Relaxed structures: Rh2Ni2AsP

In Rh2Ni2AsP, one As atom in 4 was replaced by Co, Sb or Bi. All runs used one cell of 24 atoms, in which the atoms and the lattice relaxed.

Co substituting for As in Rh2Ni2AsP (P4mm), 1 in 4, spin-polarized, relaxed in r2SCAN:
{"group": "I4mm", "cell": {"a": 7.027, "c": 12.056}, "sites": [["As", "2a", 0, 0, 0.868], ["As", "4b", 0, 0.5, 0.3685], ["Co", "2a", 0, 0, 0.3653], ["Ni", "8d", 0, 0.2489, 0.5007], ["Ni", "8d", 0, 0.2508, 0.9997], ["P", "8c", 0.2498, 0.2498, 0.1183], ["Rh", "2a", 0, 0, 0.1673], ["Rh", "2a", 0, 0, 0.6701], ["Rh", "4b", 0, 0.5, 0.1714], ["Rh", "8c", 0.2495, 0.2495, 0.3052]]}

Co substituting for As in Rh2Ni2AsP (P4mm), 1 in 4, spin-polarized, relaxed in PBEsol:
{"group": "I4mm", "cell": {"a": 6.969, "c": 12.066}, "sites": [["As", "2a", 0, 0, 0.8672], ["As", "4b", 0, 0.5, 0.3677], ["Co", "2a", 0, 0, 0.3673], ["Ni", "8d", 0, 0.2493, 0.5006], ["Ni", "8d", 0, 0.2503, 0.9993], ["P", "8c", 0.2499, 0.2499, 0.1186], ["Rh", "2a", 0, 0, 0.1692], ["Rh", "2a", 0, 0, 0.6705], ["Rh", "4b", 0, 0.5, 0.1711], ["Rh", "8c", 0.2483, 0.2483, 0.3051]]}

Sb substituting for As in Rh2Ni2AsP (P4mm), 1 in 4, relaxed in r2SCAN:
{"group": "I4mm", "cell": {"a": 7.11, "c": 12.118}, "sites": [["As", "2a", 0, 0, 0.8672], ["As", "4b", 0, 0.5, 0.3694], ["Ni", "8d", 0, 0.2502, 0.9981], ["Ni", "8d", 0, 0.2559, 0.5059], ["P", "8c", 0.2484, 0.2484, 0.1172], ["Rh", "2a", 0, 0, 0.162], ["Rh", "2a", 0, 0, 0.6701], ["Rh", "4b", 0, 0.5, 0.1735], ["Rh", "8c", 0.2455, 0.2455, 0.8023], ["Sb", "2a", 0, 0, 0.3669]]}

Sb substituting for As in Rh2Ni2AsP (P4mm), 1 in 4, relaxed in PBEsol:
{"group": "I4mm", "cell": {"a": 7.055, "c": 12.117}, "sites": [["As", "2a", 0, 0, 0.8667], ["As", "4b", 0, 0.5, 0.3688], ["Ni", "8d", 0, 0.2501, 0.9978], ["Ni", "8d", 0, 0.2558, 0.5057], ["P", "8c", 0.2482, 0.2482, 0.1178], ["Rh", "2a", 0, 0, 0.1623], ["Rh", "2a", 0, 0, 0.6701], ["Rh", "4b", 0, 0.5, 0.1734], ["Rh", "8c", 0.2448, 0.2448, 0.8027], ["Sb", "2a", 0, 0, 0.3666]]}

Bi substituting for As in Rh2Ni2AsP (P4mm), 1 in 4, relaxed in r2SCAN:
{"group": "I4mm", "cell": {"a": 7.136, "c": 12.188}, "sites": [["As", "2a", 0, 0, 0.866], ["As", "4b", 0, 0.5, 0.3699], ["Bi", "2a", 0, 0, 0.3664], ["Ni", "8d", 0, 0.2501, 0.9972], ["Ni", "8d", 0, 0.2594, 0.5092], ["P", "8c", 0.2475, 0.2475, 0.1171], ["Rh", "2a", 0, 0, 0.1576], ["Rh", "2a", 0, 0, 0.6684], ["Rh", "4b", 0, 0.5, 0.1749], ["Rh", "8c", 0.2407, 0.2407, 0.801]]}

Bi substituting for As in Rh2Ni2AsP (P4mm), 1 in 4, relaxed in PBEsol:
{"group": "I4mm", "cell": {"a": 7.079, "c": 12.187}, "sites": [["As", "2a", 0, 0, 0.8658], ["As", "4b", 0, 0.5, 0.3693], ["Bi", "2a", 0, 0, 0.3659], ["Ni", "8d", 0, 0.2501, 0.9969], ["Ni", "8d", 0, 0.259, 0.5089], ["P", "8c", 0.2474, 0.2474, 0.1177], ["Rh", "2a", 0, 0, 0.158], ["Rh", "2a", 0, 0, 0.6684], ["Rh", "4b", 0, 0.5, 0.1747], ["Rh", "8c", 0.24, 0.24, 0.8015]]}
